Relaxed structures: Hf2Au3Ga3

In Hf2Au3Ga3, every Ga atom was replaced by Al or In. Each began in the structure of Hf2Au3Ga3, and the atoms and the lattice relaxed within its symmetry.

Hf2Au3Ga3 (Amm2), unstable to distortion according to a learned potential, relaxed in PBEsol (GPAW):
{"group": "Amm2", "cell": {"a": 4.655, "b": 5.964, "c": 9.999}, "sites": [["Au", "2b", 0.5, 0, 0.1766], ["Au", "4d", 0, 0.2464, 0.5773], ["Ga", "2a", 0, 0, 0.8337], ["Ga", "4e", 0.5, 0.2369, 0.9198], ["Hf", "2a", 0, 0, 0.3304], ["Hf", "2b", 0.5, 0, 0.6652]]}

Hf2Au3Al3 (Amm2), held on the lattice of Hf2Au3Ga3, relaxed in PBEsol (GPAW):
{"group": "Amm2", "cell": {"a": 4.654, "b": 5.963, "c": 10.001}, "sites": [["Al", "2a", 0, 0, 0.8432], ["Al", "4e", 0.5, 0.2377, 0.9236], ["Au", "2b", 0.5, 0, 0.171], ["Au", "4d", 0, 0.2415, 0.572], ["Hf", "2a", 0, 0, 0.322], ["Hf", "2b", 0.5, 0, 0.6725]]}
